BiInN2 (R-3m)

This crystal was modelled from ScInN2 (R-3m; itself made from ScN by substitution) by replacing Sc by Bi.

How was it computed?
Structure relaxed by PBE in the program VASP. Relaxed separately: the machine-learned potential PET-OMat-S.

Computing times, on virtual CPUs of a shared server
Method | k-points | One run
PBE (VASP) | 10×10×10 | not given
SCAN (GPAW) | 10×10×10 | 25 min on 2 CPUs
PET-OMat-S | n/a | under 1 s on 1 CPU
One run is the wall time to compute the 4-atom cell from scratch, at fixed geometry with those k-points, plus any analysis of its bands, orbitals and charges, which differs between methods.

A machine-learned potential finds that this structure, once disturbed, distorts and gains at least 24 meV per atom.

Where are the atoms?
data_BiInN2
_symmetry_space_group_name_H-M 'R-3m'
_symmetry_Int_Tables_number 166
_cell_length_a 3.498
_cell_length_b 3.498
_cell_length_c 17.112
_cell_angle_alpha 90
_cell_angle_beta 90
_cell_angle_gamma 120
loop_
_atom_site_label
_atom_site_fract_x
_atom_site_fract_y
_atom_site_fract_z
N1 0 0 0.2416
Bi1 0 0 0
In1 0 0 0.5

In has 6 N at 2.39 Å; Bi has 6 N at 2.56 Å.

What does the calculation predict?
Property | PBE | PET-OMat-S
Formation energy (eV/atom) | 0.581 | 0.524
Volume per atom (Å³) | 15.11 | 15.00
Bulk modulus (GPa) | 137 | 152
Shear modulus (GPa) | 66 | 58
Debye temperature from elasticity (K) | 351 | 331
Highest TO phonon at Γ (cm⁻¹) | 437 | 432

It has no band gap in PBE.

What is known of its stability?
At 0 K, PBE finds it unstable, with imaginary vibration at the zone centre (down to 27i cm⁻¹), though PBE in the program Quantum ESPRESSO finds no imaginary vibration at the zone centre. In PBE it is unstable against its elements.